Computed properties of Sc6Al2CN (Fm-3m)

Sc6Al2CN was modelled from Sc3InN (Pm-3m) by replacing 50% of the N by C in an ordered pattern, then replacing In by Al.

Method
The geometry is from PBE (420 eV cutoff) under symmetry constraints. Values from the machine-learned potential PET-OMat-S and r2SCAN follow a separate relaxation.

Computing times, on virtual CPUs of a shared Intel Xeon (Granite Rapids) server
Method | k-points | One run
PBE | 6×6×6 | 29 s on 1 CPU
r2SCAN | 6×6×6 | 29 s on 1 CPU
PET-OMat-S | n/a | under 1 s on 1 CPU
One run is the wall time to compute the 10-atom cell from scratch, at fixed geometry with those k-points, plus any analysis of its bands, orbitals and charges, which differs between methods.

The density of states is a broadened average over interpolated bands, and can be 20% or more from the value at the Fermi level itself. The formation energy's elemental references include diamond-cubic C.

Structure
data_Sc6Al2CN
_symmetry_space_group_name_H-M 'Fm-3m'
_symmetry_Int_Tables_number 225
_cell_length_a 8.921
_cell_length_b 8.921
_cell_length_c 8.921
_cell_angle_alpha 90
_cell_angle_beta 90
_cell_angle_gamma 90
loop_
_atom_site_label
_atom_site_fract_x
_atom_site_fract_y
_atom_site_fract_z
C1 0 0 0.5
N1 0 0 0
Sc1 0 0 0.2492
Al1 0.25 0.25 0.25

Properties
Formation energy (eV/atom): PBE gives −0.866, PET-OMat-S gives −0.867, r2SCAN gives −0.993
Volume per atom (Å³): PBE gives 17.75, PET-OMat-S gives 17.80, r2SCAN gives 17.64
Bulk modulus (GPa): PBE gives 105, PET-OMat-S gives 101
Density of states at E_F (states/eV per atom): PBE gives 0.33, r2SCAN gives 0.31
Shear modulus (GPa): PBE gives 86, PET-OMat-S gives 85
Highest phonon at Γ (cm⁻¹): PBE gives 527, PET-OMat-S gives 528

It has no band gap in PBE, and the states at the Fermi level are mainly Sc d.

Stability
At 0 K, PBE finds no imaginary vibration at the zone centre.